Relaxed structures: Ta2MnRu

In Ta2MnRu, every Ta atom was replaced by Ti, Nb, Hf or W. Each began in the structure of Ta2MnRu, and the atoms and the lattice relaxed within its symmetry.

Ta2MnRu (Fm-3m), relaxed in PBEsol (our DFT code):
{"group": "Fm-3m", "cell": {"a": 6.173}, "sites": [["Mn", "4a", 0, 0, 0], ["Ru", "4b", 0, 0, 0.5], ["Ta", "8c", 0.25, 0.25, 0.25]]}

Ta2MnRu (Fm-3m), relaxed in LDA (GPAW):
{"group": "Fm-3m", "cell": {"a": 6.125}, "sites": [["Mn", "4a", 0, 0, 0], ["Ru", "4b", 0, 0, 0.5], ["Ta", "8c", 0.25, 0.25, 0.25]]}

Ta2MnRu (Fm-3m), relaxed in rMS-RPBEl (VASP):
{"group": "Fm-3m", "cell": {"a": 6.201}, "sites": [["Mn", "4a", 0, 0, 0], ["Ru", "4b", 0, 0, 0.5], ["Ta", "8c", 0.25, 0.25, 0.25]]}

Ta2MnRu (Fm-3m), relaxed in revTPSS (VASP):
{"group": "Fm-3m", "cell": {"a": 6.182}, "sites": [["Mn", "4a", 0, 0, 0], ["Ru", "4b", 0, 0, 0.5], ["Ta", "8c", 0.25, 0.25, 0.25]]}

Ta2MnRu (Fm-3m), relaxed in HSE06 (our DFT code):
{"group": "Fm-3m", "cell": {"a": 6.201}, "sites": [["Mn", "4a", 0, 0, 0], ["Ru", "4b", 0, 0, 0.5], ["Ta", "8c", 0.25, 0.25, 0.25]]}

Ta2MnRu (Fm-3m), relaxed in HSE12 (our DFT code):
{"group": "Fm-3m", "cell": {"a": 6.2}, "sites": [["Mn", "4a", 0, 0, 0], ["Ru", "4b", 0, 0, 0.5], ["Ta", "8c", 0.25, 0.25, 0.25]]}

Ti2MnRu (Fm-3m), spin-polarized, relaxed in r2SCAN (our DFT code) (doubtful):
{"group": "Fm-3m", "cell": {"a": 6.076}, "sites": [["Mn", "4a", 0, 0, 0], ["Ru", "4b", 0, 0, 0.5], ["Ti", "8c", 0.25, 0.25, 0.25]]}

Ti2MnRu (Fm-3m), spin-polarized, relaxed in PBEsol (our DFT code):
{"group": "Fm-3m", "cell": {"a": 5.994}, "sites": [["Mn", "4a", 0, 0, 0], ["Ru", "4b", 0, 0, 0.5], ["Ti", "8c", 0.25, 0.25, 0.25]]}

Ti2MnRu (Fm-3m), spin-polarized, relaxed in LDA (GPAW):
{"group": "Fm-3m", "cell": {"a": 5.936}, "sites": [["Mn", "4a", 0, 0, 0], ["Ru", "4b", 0, 0, 0.5], ["Ti", "8c", 0.25, 0.25, 0.25]]}

Ti2MnRu (Fm-3m), spin-polarized, relaxed in rMS-RPBEl (VASP):
{"group": "Fm-3m", "cell": {"a": 6.066}, "sites": [["Mn", "4a", 0, 0, 0], ["Ru", "4b", 0, 0, 0.5], ["Ti", "8c", 0.25, 0.25, 0.25]]}

Ti2MnRu (Fm-3m), spin-polarized, relaxed in revTPSS (VASP):
{"group": "Fm-3m", "cell": {"a": 6.007}, "sites": [["Mn", "4a", 0, 0, 0], ["Ru", "4b", 0, 0, 0.5], ["Ti", "8c", 0.25, 0.25, 0.25]]}

Nb2MnRu (Fm-3m), relaxed in PBEsol (our DFT code):
{"group": "Fm-3m", "cell": {"a": 6.175}, "sites": [["Mn", "4a", 0, 0, 0], ["Nb", "8c", 0.25, 0.25, 0.25], ["Ru", "4b", 0, 0, 0.5]]}

Nb2MnRu (Fm-3m), relaxed in LDA (GPAW):
{"group": "Fm-3m", "cell": {"a": 6.123}, "sites": [["Mn", "4a", 0, 0, 0], ["Nb", "8c", 0.25, 0.25, 0.25], ["Ru", "4b", 0, 0, 0.5]]}

Nb2MnRu (Fm-3m), relaxed in rMS-RPBEl (VASP):
{"group": "Fm-3m", "cell": {"a": 6.212}, "sites": [["Mn", "4a", 0, 0, 0], ["Nb", "8c", 0.25, 0.25, 0.25], ["Ru", "4b", 0, 0, 0.5]]}

Nb2MnRu (Fm-3m), relaxed in revTPSS (VASP):
{"group": "Fm-3m", "cell": {"a": 6.21}, "sites": [["Mn", "4a", 0, 0, 0], ["Nb", "8c", 0.25, 0.25, 0.25], ["Ru", "4b", 0, 0, 0.5]]}

Nb2MnRu (Fm-3m), relaxed in HSE06 (our DFT code):
{"group": "Fm-3m", "cell": {"a": 6.201}, "sites": [["Mn", "4a", 0, 0, 0], ["Nb", "8c", 0.25, 0.25, 0.25], ["Ru", "4b", 0, 0, 0.5]]}

Nb2MnRu (Fm-3m), relaxed in HSE12 (our DFT code):
{"group": "Fm-3m", "cell": {"a": 6.201}, "sites": [["Mn", "4a", 0, 0, 0], ["Nb", "8c", 0.25, 0.25, 0.25], ["Ru", "4b", 0, 0, 0.5]]}

Hf2MnRu (Fm-3m), spin-polarized, relaxed in PBEsol (our DFT code):
{"group": "Fm-3m", "cell": {"a": 6.334}, "sites": [["Hf", "8c", 0.25, 0.25, 0.25], ["Mn", "4a", 0, 0, 0], ["Ru", "4b", 0, 0, 0.5]]}

Hf2MnRu (Fm-3m), spin-polarized, relaxed in LDA (GPAW):
{"group": "Fm-3m", "cell": {"a": 6.275}, "sites": [["Hf", "8c", 0.25, 0.25, 0.25], ["Mn", "4a", 0, 0, 0], ["Ru", "4b", 0, 0, 0.5]]}

Hf2MnRu (Fm-3m), spin-polarized, relaxed in rMS-RPBEl (VASP):
{"group": "Fm-3m", "cell": {"a": 6.366}, "sites": [["Hf", "8c", 0.25, 0.25, 0.25], ["Mn", "4a", 0, 0, 0], ["Ru", "4b", 0, 0, 0.5]]}

Hf2MnRu (Fm-3m), spin-polarized, relaxed in revTPSS (VASP):
{"group": "Fm-3m", "cell": {"a": 6.333}, "sites": [["Hf", "8c", 0.25, 0.25, 0.25], ["Mn", "4a", 0, 0, 0], ["Ru", "4b", 0, 0, 0.5]]}

W2MnRu (Fm-3m), spin-polarized, unstable to distortion according to a learned potential, relaxed in PBEsol (our DFT code):
{"group": "Fm-3m", "cell": {"a": 6.079}, "sites": [["Mn", "4a", 0, 0, 0], ["Ru", "4b", 0, 0, 0.5], ["W", "8c", 0.25, 0.25, 0.25]]}

W2MnRu (Fm-3m), spin-polarized, unstable to distortion according to a learned potential, relaxed in LDA (GPAW):
{"group": "Fm-3m", "cell": {"a": 6.027}, "sites": [["Mn", "4a", 0, 0, 0], ["Ru", "4b", 0, 0, 0.5], ["W", "8c", 0.25, 0.25, 0.25]]}

W2MnRu (Fm-3m), spin-polarized, unstable to distortion according to a learned potential, relaxed in rMS-RPBEl (VASP):
{"group": "Fm-3m", "cell": {"a": 6.121}, "sites": [["Mn", "4a", 0, 0, 0], ["Ru", "4b", 0, 0, 0.5], ["W", "8c", 0.25, 0.25, 0.25]]}

W2MnRu (Fm-3m), spin-polarized, unstable to distortion according to a learned potential, relaxed in revTPSS (VASP):
{"group": "Fm-3m", "cell": {"a": 6.071}, "sites": [["Mn", "4a", 0, 0, 0], ["Ru", "4b", 0, 0, 0.5], ["W", "8c", 0.25, 0.25, 0.25]]}

W2MnRu (Fm-3m), spin-polarized, unstable to distortion according to a learned potential, relaxed in HSE06 (our DFT code):
{"group": "Fm-3m", "cell": {"a": 6.175}, "sites": [["Mn", "4a", 0, 0, 0], ["Ru", "4b", 0, 0, 0.5], ["W", "8c", 0.25, 0.25, 0.25]]}

Hf2MnRu (Fm-3m), held on the lattice of Ta2MnRu, spin-polarized, relaxed in r2SCAN (our DFT code):
{"group": "Fm-3m", "cell": {"a": 6.207}, "sites": [["Hf", "8c", 0.25, 0.25, 0.25], ["Mn", "4a", 0, 0, 0], ["Ru", "4b", 0, 0, 0.5]]}

Hf2MnRu (Fm-3m), held on the lattice of Ta2MnRu, spin-polarized, relaxed in PBEsol (our DFT code):
{"group": "Fm-3m", "cell": {"a": 6.173}, "sites": [["Hf", "8c", 0.25, 0.25, 0.25], ["Mn", "4a", 0, 0, 0], ["Ru", "4b", 0, 0, 0.5]]}

Hf2MnRu (Fm-3m), held on the lattice of Ta2MnRu, spin-polarized, relaxed in LDA (GPAW):
{"group": "Fm-3m", "cell": {"a": 6.126}, "sites": [["Hf", "8c", 0.25, 0.25, 0.25], ["Mn", "4a", 0, 0, 0], ["Ru", "4b", 0, 0, 0.5]]}

Hf2MnRu (Fm-3m), held on the lattice of Ta2MnRu, spin-polarized, relaxed in rMS-RPBEl (VASP):
{"group": "Fm-3m", "cell": {"a": 6.201}, "sites": [["Hf", "8c", 0.25, 0.25, 0.25], ["Mn", "4a", 0, 0, 0], ["Ru", "4b", 0, 0, 0.5]]}

Hf2MnRu (Fm-3m), held on the lattice of Ta2MnRu, spin-polarized, relaxed in revTPSS (VASP):
{"group": "Fm-3m", "cell": {"a": 6.182}, "sites": [["Hf", "8c", 0.25, 0.25, 0.25], ["Mn", "4a", 0, 0, 0], ["Ru", "4b", 0, 0, 0.5]]}

Hf2MnRu (Fm-3m), held on the lattice of Ta2MnRu, spin-polarized, relaxed in HSE12 (our DFT code):
{"group": "Fm-3m", "cell": {"a": 6.2}, "sites": [["Hf", "8c", 0.25, 0.25, 0.25], ["Mn", "4a", 0, 0, 0], ["Ru", "4b", 0, 0, 0.5]]}
